Crystal record: IrAgCd4Ga2 (R3m)

IrAgCd4Ga2 was built from IrAgCd4In2 (R3m; itself made from Li2PtIn by substitution) by replacing In by Ga.

Method
We optimised the atoms and lattice with plane-wave PBEsol in GPAW, keeping the symmetry. For comparison we relaxed it with optB88-vdW (VASP).

Computing times, on virtual CPUs of a shared server
Method | k-points | One run
PBEsol (GPAW) | 8×8×8 | 5.1 min on 8 CPUs
optB88-vdW (VASP) | 8×8×8 | not given
r2SCAN (VASP) | 8×8×8 | not given
One run is the wall time to compute the 8-atom cell from scratch, at fixed geometry with those k-points, plus any analysis of its bands, orbitals and charges, which differs between methods.

An atom moved by 1.3 Å as the cell relaxed, so its bonds may not be those that it was built with. The cell's proportions changed by 34% as it relaxed. A machine-learned potential finds that this structure, once disturbed, distorts and gains at least 49 meV per atom. The density of states is a broadened average over interpolated bands, and can be 20% or more from the value at the Fermi level itself.

Structure
The crystal is trigonal (R3m). Its primitive cell in extended XYZ format, in Å:
8
Lattice="2.1664 3.7523 0 -2.1664 3.7523 0 0 -2.5016 9.496" pbc="T T T"
Ag 0 0 0.027
Cd 0 0 6.779
Cd 0 2.502 8.109
Cd 0 5.003 1.414
Cd 0 0 3.723
Ga 0 5.003 5.332
Ga 0 2.502 2.615
Ir 0 2.502 5.238

Properties
Formation energy (eV/atom): PBEsol gives 0.005, optB88-vdW gives −0.004
Volume per atom (Å³): PBEsol gives 19.30, optB88-vdW gives 20.63
Density of states at E_F (states/eV per atom): PBEsol gives 0.40, optB88-vdW gives 0.42

It has no band gap in PBEsol. The machine-learned potential SevenNet-l3i5 has no result, as it relaxes the parent to another structure.